Relaxed structures: BiSbSe3

In a sheet of BiSbSe3, one Bi atom in 7 was replaced by Zn, As or Zr. All runs used one cell of 35 atoms, in which the atoms and the in-plane lattice relaxed.

Zn substituting for Bi in a sheet of BiSbSe3, 1 in 7, spin-polarized, relaxed in PBEsol (VASP):
35
Lattice="10.0578 -3.4841 0 -2.0116 10.4524 0 0 0 19.9237" pbc="T T F"
Se 8.022 -2.327 6.471
Se 2.027 1.142 6.471
Se 6.001 1.173 6.544
Se 8.053 4.611 6.544
Se 0.009 4.668 6.471
Se 4.05 4.669 6.544
Se 2.012 8.13 6.59
Zn 0 2.323 6.944
Bi 6.077 -1.148 8.148
Bi 3.959 2.345 8.139
Bi 8.059 2.257 8.139
Bi 2.002 5.764 8.148
Bi 6.085 5.851 8.139
Bi -0.033 9.321 8.148
Se 0.002 0.044 10.135
Se 4.041 -0.004 10.107
Se 8.083 -0.024 10.135
Se 1.972 3.464 10.135
Se 6.035 3.484 10.058
Se -0.006 6.985 10.107
Se 4.011 6.955 10.107
Sb 6.125 1.139 11.884
Sb 3.959 4.578 11.884
Sb 8.02 4.735 11.884
Sb 2.012 8.13 11.936
Sb 8.053 -2.339 11.959
Sb 2.022 1.176 11.959
Sb -0.018 4.648 11.959
Se 6.037 -1.134 13.464
Se 0 2.323 13.494
Se 4.011 2.323 13.458
Se 8.052 2.312 13.458
Se 2.034 5.791 13.464
Se 6.041 5.817 13.458
Se -0.025 9.279 13.464

As substituting for Bi in a sheet of BiSbSe3, 1 in 7, relaxed in PBEsol (VASP):
35
Lattice="10.0906 -3.4955 0 -2.0181 10.4864 0 0 0 19.9237" pbc="T T F"
Se 6.007 1.167 6.503
Se 8.095 4.619 6.503
Se 4.061 4.701 6.503
Se 2.018 8.156 6.511
Se 8.297 -2.198 6.596
Se 1.791 1.294 6.596
Se 0.002 4.4 6.596
As 0 2.33 8.01
Bi 6.068 -1.145 8.122
Bi 8.057 2.271 8.12
Bi 3.992 2.373 8.12
Bi 2.029 5.804 8.122
Bi 6.114 5.843 8.12
Bi -0.024 9.323 8.122
Se 0.006 0.034 10.049
Se 4.048 0.005 10.035
Se 8.099 -0.022 10.049
Se 1.986 3.484 10.049
Se 6.054 3.495 10.019
Se -0.01 6.999 10.035
Se 4.035 6.978 10.035
Sb 8.082 -2.347 11.904
Sb 6.101 1.139 11.868
Sb 2.027 1.182 11.904
Sb 3.991 4.633 11.868
Sb -0.019 4.66 11.904
Sb 8.071 4.714 11.868
Sb 2.018 8.156 11.9
Se 6.053 -1.173 13.42
Se 0 2.33 13.434
Se 4.034 2.331 13.408
Se 8.073 2.328 13.408
Se 2.012 5.831 13.42
Se 6.056 5.828 13.408
Se 0.007 9.324 13.42

Zr substituting for Bi in a sheet of BiSbSe3, 1 in 7, spin-polarized, relaxed in PBEsol (VASP):
35
Lattice="10.169 -3.5227 0 -2.0338 10.568 0 0 0 19.9237" pbc="T T F"
Se 6.081 1.18 6.528
Se 4.083 4.712 6.528
Se 8.14 4.676 6.528
Se 2.034 8.22 6.539
Se 8.321 -2.239 6.681
Se 1.846 1.28 6.681
Se 0.002 4.482 6.681
Bi 6.118 -1.169 8.095
Bi 8.14 2.324 8.099
Bi 4.045 2.357 8.099
Bi 2.03 5.855 8.095
Bi 6.12 5.887 8.099
Bi -0.013 9.405 8.095
Zr 0 2.348 8.301
Se 8.276 -0.089 9.969
Se 0.006 0.166 9.969
Se 1.887 3.445 9.969
Se 6.101 3.523 10.026
Se 4.074 -0.003 10.057
Se 4.062 7.042 10.057
Se -0.001 7.052 10.057
Sb 8.122 -2.333 11.906
Sb 2.027 1.155 11.906
Sb 6.063 1.18 11.867
Sb 0.02 4.7 11.906
Sb 4.092 4.727 11.867
Sb 8.149 4.66 11.867
Sb 2.034 8.22 11.853
Se 6.11 -1.162 13.374
Se 0 2.348 13.409
Se 4.108 2.313 13.365
Se 8.146 2.401 13.365
Se 2.04 5.857 13.374
Se 6.05 5.854 13.365
Se -0.015 9.395 13.374
